Relaxed structures: In2AlGaTe4

In In2AlGaTe4, every Te atom was replaced by S or Se. Each began in the structure of In2AlGaTe4, and the atoms and the lattice relaxed within its symmetry.

In2AlGaTe4 (I-42m), relaxed in rVV10 (VASP):
{"group": "I-42m", "cell": {"a": 8.608, "c": 6.873}, "sites": [["Al", "2b", 0, 0, 0.5], ["Ga", "2a", 0, 0, 0], ["In", "4c", 0, 0.5, 0], ["Te", "8i", 0.171, 0.171, 0.2526]]}

In2AlGaTe4 (I-42m), relaxed in BEEF-vdW (VASP):
{"group": "I-42m", "cell": {"a": 8.728, "c": 6.893}, "sites": [["Al", "2b", 0, 0, 0.5], ["Ga", "2a", 0, 0, 0], ["In", "4c", 0, 0.5, 0], ["Te", "8i", 0.1669, 0.1669, 0.2527]]}

In2AlGaTe4 (I-42m), relaxed in HISS (our DFT code):
{"group": "I-42m", "cell": {"a": 8.535, "c": 6.758}, "sites": [["Al", "2b", 0, 0, 0.5], ["Ga", "2a", 0, 0, 0], ["In", "4c", 0, 0.5, 0], ["Te", "8i", 0.1668, 0.1668, 0.2504]]}

In2AlGaTe4 (I-42m), relaxed in LDA (CP2K):
{"group": "I-42m", "cell": {"a": 8.271, "c": 6.634}, "sites": [["Al", "2b", 0, 0, 0.5], ["Ga", "2a", 0, 0, 0], ["In", "4c", 0, 0.5, 0], ["Te", "8i", 0.1749, 0.1749, 0.2513]]}

In2AlGaS4 (I-42m), unstable to distortion according to a learned potential, relaxed in PBEsol (our DFT code):
{"group": "I-42m", "cell": {"a": 7.685, "c": 6.018}, "sites": [["Al", "2b", 0, 0, 0.5], ["Ga", "2a", 0, 0, 0], ["In", "4c", 0, 0.5, 0], ["S", "8i", 0.1589, 0.1589, 0.2527]]}

In2AlGaS4 (I-42m), unstable to distortion according to a learned potential, relaxed in rVV10 (VASP):
{"group": "I-42m", "cell": {"a": 7.88, "c": 6.154}, "sites": [["Al", "2b", 0, 0, 0.5], ["Ga", "2a", 0, 0, 0], ["In", "4c", 0, 0.5, 0], ["S", "8i", 0.1558, 0.1558, 0.2551]]}

In2AlGaS4 (I-42m), unstable to distortion according to a learned potential, relaxed in BEEF-vdW (VASP):
{"group": "I-42m", "cell": {"a": 8.0, "c": 6.161}, "sites": [["Al", "2b", 0, 0, 0.5], ["Ga", "2a", 0, 0, 0], ["In", "4c", 0, 0.5, 0], ["S", "8i", 0.1522, 0.1522, 0.2547]]}

In2AlGaS4 (I-42m), unstable to distortion according to a learned potential, relaxed in HSE06 (our DFT code):
{"group": "I-42m", "cell": {"a": 7.889, "c": 6.074}, "sites": [["Al", "2b", 0, 0, 0.5], ["Ga", "2a", 0, 0, 0], ["In", "4c", 0, 0.5, 0], ["S", "8i", 0.1533, 0.1533, 0.2534]]}

In2AlGaS4 (I-42m), unstable to distortion according to a learned potential, relaxed in LDA (CP2K):
{"group": "I-42m", "cell": {"a": 7.595, "c": 5.96}, "sites": [["Al", "2b", 0, 0, 0.5], ["Ga", "2a", 0, 0, 0], ["In", "4c", 0, 0.5, 0], ["S", "8i", 0.16, 0.16, 0.2535]]}

In2AlGaSe4 (I-42m), unstable to distortion according to a learned potential, relaxed in PBEsol (our DFT code):
{"group": "I-42m", "cell": {"a": 7.933, "c": 6.245}, "sites": [["Al", "2b", 0, 0, 0.5], ["Ga", "2a", 0, 0, 0], ["In", "4c", 0, 0.5, 0], ["Se", "8i", 0.1656, 0.1656, 0.252]]}

In2AlGaSe4 (I-42m), unstable to distortion according to a learned potential, relaxed in rVV10 (VASP):
{"group": "I-42m", "cell": {"a": 8.172, "c": 6.42}, "sites": [["Al", "2b", 0, 0, 0.5], ["Ga", "2a", 0, 0, 0], ["In", "4c", 0, 0.5, 0], ["Se", "8i", 0.1624, 0.1624, 0.2543]]}

In2AlGaSe4 (I-42m), unstable to distortion according to a learned potential, relaxed in BEEF-vdW (VASP):
{"group": "I-42m", "cell": {"a": 8.288, "c": 6.432}, "sites": [["Al", "2b", 0, 0, 0.5], ["Ga", "2a", 0, 0, 0], ["In", "4c", 0, 0.5, 0], ["Se", "8i", 0.1586, 0.1586, 0.254]]}

In2AlGaSe4 (I-42m), unstable to distortion according to a learned potential, relaxed in HISS (our DFT code):
{"group": "I-42m", "cell": {"a": 8.12, "c": 6.291}, "sites": [["Al", "2b", 0, 0, 0.5], ["Ga", "2a", 0, 0, 0], ["In", "4c", 0, 0.5, 0], ["Se", "8i", 0.1586, 0.1586, 0.2519]]}

In2AlGaSe4 (I-42m), unstable to distortion according to a learned potential, relaxed in HSE06 (our DFT code):
{"group": "I-42m", "cell": {"a": 8.146, "c": 6.321}, "sites": [["Al", "2b", 0, 0, 0.5], ["Ga", "2a", 0, 0, 0], ["In", "4c", 0, 0.5, 0], ["Se", "8i", 0.1594, 0.1594, 0.2526]]}

In2AlGaSe4 (I-42m), unstable to distortion according to a learned potential, relaxed in LDA (CP2K):
{"group": "I-42m", "cell": {"a": 7.852, "c": 6.194}, "sites": [["Al", "2b", 0, 0, 0.5], ["Ga", "2a", 0, 0, 0], ["In", "4c", 0, 0.5, 0], ["Se", "8i", 0.1665, 0.1665, 0.2527]]}

In2AlGaSe4 (I-42m), held on the lattice of In2AlGaTe4, relaxed in r2SCAN (our DFT code):
{"group": "I-42m", "cell": {"a": 8.576, "c": 6.77}, "sites": [["Al", "2b", 0, 0, 0.5], ["Ga", "2a", 0, 0, 0], ["In", "4c", 0, 0.5, 0], ["Se", "8i", 0.1484, 0.1484, 0.2522]]}

In2AlGaSe4 (I-42m), held on the lattice of In2AlGaTe4, relaxed in PBEsol (our DFT code):
{"group": "I-42m", "cell": {"a": 8.293, "c": 6.675}, "sites": [["Al", "2b", 0, 0, 0.5], ["Ga", "2a", 0, 0, 0], ["In", "4c", 0, 0.5, 0], ["Se", "8i", 0.1549, 0.1549, 0.2518]]}

In2AlGaSe4 (I-42m), held on the lattice of In2AlGaTe4, relaxed in rVV10 (VASP):
{"group": "I-42m", "cell": {"a": 8.605, "c": 6.874}, "sites": [["Al", "2b", 0, 0, 0.5], ["Ga", "2a", 0, 0, 0], ["In", "4c", 0, 0.5, 0], ["Se", "8i", 0.1516, 0.1516, 0.2543]]}

In2AlGaSe4 (I-42m), held on the lattice of In2AlGaTe4, relaxed in BEEF-vdW (VASP):
{"group": "I-42m", "cell": {"a": 8.728, "c": 6.893}, "sites": [["Al", "2b", 0, 0, 0.5], ["Ga", "2a", 0, 0, 0], ["In", "4c", 0, 0.5, 0], ["Se", "8i", 0.1475, 0.1475, 0.2542]]}

In2AlGaSe4 (I-42m), held on the lattice of In2AlGaTe4, relaxed in HSE06 (our DFT code):
{"group": "I-42m", "cell": {"a": 8.538, "c": 6.772}, "sites": [["Al", "2b", 0, 0, 0.5], ["Ga", "2a", 0, 0, 0], ["In", "4c", 0, 0.5, 0], ["Se", "8i", 0.1485, 0.1485, 0.2525]]}

In2AlGaSe4 (I-42m), held on the lattice of In2AlGaTe4, relaxed in LDA (CP2K):
{"group": "I-42m", "cell": {"a": 8.265, "c": 6.639}, "sites": [["Al", "2b", 0, 0, 0.5], ["Ga", "2a", 0, 0, 0], ["In", "4c", 0, 0.5, 0], ["Se", "8i", 0.1549, 0.1549, 0.2523]]}
